Relaxed structures: MnCo2Ge

In MnCo2Ge, one Mn atom in 8 was replaced by In, Sn or Sb. All runs used one cell of 32 atoms, in which the atoms and the lattice relaxed.

In substituting for Mn in MnCo2Ge (Fm-3m), 1 in 8, spin-polarized, relaxed in PBEsol:
{"group": "Fm-3m", "cell": {"a": 11.385}, "sites": [["Co", "32f", 0.1253, 0.1253, 0.3747], ["Co", "32f", 0.128, 0.128, 0.128], ["Ge", "8c", 0.25, 0.25, 0.25], ["Ge", "24e", 0, 0, 0.2548], ["In", "4a", 0, 0, 0], ["Mn", "4b", 0, 0, 0.5], ["Mn", "24d", 0, 0.25, 0.25]]}

In substituting for Mn in MnCo2Ge (Fm-3m), 1 in 8, spin-polarized, relaxed in r2SCAN:
{"group": "Fm-3m", "cell": {"a": 11.451}, "sites": [["Co", "32f", 0.1253, 0.1253, 0.3747], ["Co", "32f", 0.1278, 0.1278, 0.1278], ["Ge", "8c", 0.25, 0.25, 0.25], ["Ge", "24e", 0, 0, 0.2545], ["In", "4a", 0, 0, 0], ["Mn", "4b", 0, 0, 0.5], ["Mn", "24d", 0, 0.25, 0.25]]}

Sn substituting for Mn in MnCo2Ge (Fm-3m), 1 in 8, spin-polarized, relaxed in PBEsol:
{"group": "Fm-3m", "cell": {"a": 11.399}, "sites": [["Co", "32f", 0.1255, 0.1255, 0.3745], ["Co", "32f", 0.1269, 0.1269, 0.1269], ["Ge", "8c", 0.25, 0.25, 0.25], ["Ge", "24e", 0, 0, 0.2567], ["Mn", "4b", 0, 0, 0.5], ["Mn", "24d", 0, 0.25, 0.25], ["Sn", "4a", 0, 0, 0]]}

Sn substituting for Mn in MnCo2Ge (Fm-3m), 1 in 8, spin-polarized, relaxed in r2SCAN:
{"group": "Fm-3m", "cell": {"a": 11.462}, "sites": [["Co", "32f", 0.1254, 0.1254, 0.3746], ["Co", "32f", 0.1267, 0.1267, 0.1267], ["Ge", "8c", 0.25, 0.25, 0.25], ["Ge", "24e", 0, 0, 0.2563], ["Mn", "4b", 0, 0, 0.5], ["Mn", "24d", 0, 0.25, 0.25], ["Sn", "4a", 0, 0, 0]]}

Sb substituting for Mn in MnCo2Ge (Fm-3m), 1 in 8, spin-polarized, relaxed in PBEsol:
{"group": "Fm-3m", "cell": {"a": 11.413}, "sites": [["Co", "32f", 0.1258, 0.1258, 0.3742], ["Co", "32f", 0.1258, 0.1258, 0.1258], ["Ge", "8c", 0.25, 0.25, 0.25], ["Ge", "24e", 0, 0, 0.2587], ["Mn", "4b", 0, 0, 0.5], ["Mn", "24d", 0, 0.25, 0.25], ["Sb", "4a", 0, 0, 0]]}

Sb substituting for Mn in MnCo2Ge (Fm-3m), 1 in 8, spin-polarized, relaxed in r2SCAN:
{"group": "Fm-3m", "cell": {"a": 11.476}, "sites": [["Co", "32f", 0.1255, 0.1255, 0.1255], ["Co", "32f", 0.1257, 0.1257, 0.3743], ["Ge", "8c", 0.25, 0.25, 0.25], ["Ge", "24e", 0, 0, 0.2585], ["Mn", "4b", 0, 0, 0.5], ["Mn", "24d", 0, 0.25, 0.25], ["Sb", "4a", 0, 0, 0]]}
